Relaxed structures: EuCa2Sn4

In EuCa2Sn4, a fraction x of the Sn atoms was replaced by Pb. Every composition used one cell of 14 atoms with 8 of these sites, and the atoms and the lattice relaxed.

Eu2Ca4Sn5Pb3 (C2), spin-polarized, relaxed in r2SCAN:
{"group": "C2", "cell": {"a": 6.52, "b": 21.065, "c": 6.525, "beta": 93.88}, "sites": [["Ca", "2a", 0, 0.0726, 0], ["Ca", "2a", 0, 0.4388, 0], ["Ca", "2b", 0, 0.5643, 0.5], ["Ca", "2b", 0, 0.928, 0.5], ["Eu", "4c", 0.2492, 0.2443, 0.252], ["Pb", "2b", 0, 0.0803, 0.5], ["Pb", "4c", 0.2432, 0.8219, 0.2266], ["Sn", "2a", 0, 0.5973, 0], ["Sn", "2a", 0, 0.9235, 0], ["Sn", "2b", 0, 0.4062, 0.5], ["Sn", "4c", 0.2445, 0.1784, 0.7359]]}

Eu2Ca4Sn3Pb5 (C2), spin-polarized, relaxed in r2SCAN:
{"group": "C2", "cell": {"a": 6.553, "b": 21.128, "c": 6.559, "beta": 93.63}, "sites": [["Ca", "2a", 0, 0.0654, 0], ["Ca", "2a", 0, 0.4237, 0], ["Ca", "2b", 0, 0.5718, 0.5], ["Ca", "2b", 0, 0.9365, 0.5], ["Eu", "4c", 0.2478, 0.2547, 0.2525], ["Pb", "2a", 0, 0.5725, 0], ["Pb", "2a", 0, 0.9066, 0], ["Pb", "2b", 0, 0.4187, 0.5], ["Pb", "4c", 0.2392, 0.6788, 0.2289], ["Sn", "2b", 0, 0.0954, 0.5], ["Sn", "4c", 0.246, 0.3211, 0.7333]]}

EuCa2SnPb3 (C2/c), spin-polarized, relaxed in r2SCAN:
{"group": "C2/c", "cell": {"a": 6.591, "b": 21.075, "c": 6.59, "beta": 93.4}, "sites": [["Ca", "8f", 0.2473, 0.4299, 0.0014], ["Eu", "4e", 0, 0.2496, 0.75], ["Pb", "4e", 0, 0.3194, 0.25], ["Pb", "8f", 0.2453, 0.0845, 0.4975], ["Sn", "4e", 0, 0.1769, 0.25]]}

EuCa2Pb4 (Immm), spin-polarized, relaxed in PBEsol:
{"group": "Immm", "cell": {"a": 4.514, "b": 4.677, "c": 21.329}, "sites": [["Ca", "4j", 0, 0.5, 0.3178], ["Eu", "2a", 0, 0, 0], ["Pb", "4i", 0, 0, 0.4287], ["Pb", "4j", 0, 0.5, 0.1662]]}

EuCa2Pb4 (Immm), spin-polarized, relaxed in r2SCAN:
{"group": "Immm", "cell": {"a": 4.542, "b": 4.796, "c": 21.45}, "sites": [["Ca", "4j", 0, 0.5, 0.319], ["Eu", "2a", 0, 0, 0], ["Pb", "4i", 0, 0, 0.4276], ["Pb", "4j", 0, 0.5, 0.1669]]}
